Relaxed structures: BaLaFe2O6

In BaLaFe2O6, the spins of the Fe atoms were started parallel, alternating in sign from one plane of Fe to the next, or absent. The atoms, the lattice and the sizes of the moments relaxed in each state.

BaLaFe2O6 (Fm-3m), spins ferromagnetic, unstable to distortion according to a learned potential, relaxed in PBEsol (GPAW):
{"group": "Fm-3m", "cell": {"a": 7.731}, "sites": [["Ba", "4a", 0, 0, 0], ["Fe", "8c", 0.25, 0.25, 0.25], ["La", "4b", 0, 0, 0.5], ["O", "24d", 0, 0.25, 0.25]]}

BaLaFe2O6 (Fm-3m), spins ferromagnetic, unstable to distortion according to a learned potential, relaxed in RPBE (VASP):
{"group": "Fm-3m", "cell": {"a": 7.904}, "sites": [["Ba", "4a", 0, 0, 0], ["Fe", "8c", 0.25, 0.25, 0.25], ["La", "4b", 0, 0, 0.5], ["O", "24d", 0, 0.25, 0.25]]}

BaLaFe2O6 (Fm-3m), spins alternating (111) planes, relaxed in PBEsol (GPAW):
{"group": "Fm-3m", "cell": {"a": 7.803}, "sites": [["Ba", "4a", 0, 0, 0], ["Fe", "8c", 0.25, 0.25, 0.25], ["La", "4b", 0, 0, 0.5], ["O", "24d", 0, 0.25, 0.25]]}

BaLaFe2O6 (Fm-3m), spins alternating (111) planes, relaxed in RPBE (VASP):
{"group": "Fm-3m", "cell": {"a": 7.961}, "sites": [["Ba", "4b", 0, 0, 0.5], ["Fe", "8c", 0.25, 0.25, 0.25], ["La", "4a", 0, 0, 0], ["O", "24d", 0, 0.25, 0.25]]}

BaLaFe2O6 (Fm-3m), no spin, relaxed in PBEsol (GPAW):
{"group": "Fm-3m", "cell": {"a": 7.636}, "sites": [["Ba", "4a", 0, 0, 0], ["Fe", "8c", 0.25, 0.25, 0.25], ["La", "4b", 0, 0, 0.5], ["O", "24d", 0, 0.25, 0.25]]}

BaLaFe2O6 (Fm-3m), no spin, relaxed in RPBE (VASP):
{"group": "Fm-3m", "cell": {"a": 7.785}, "sites": [["Ba", "4a", 0, 0, 0], ["Fe", "8c", 0.25, 0.25, 0.25], ["La", "4b", 0, 0, 0.5], ["O", "24d", 0, 0.25, 0.25]]}
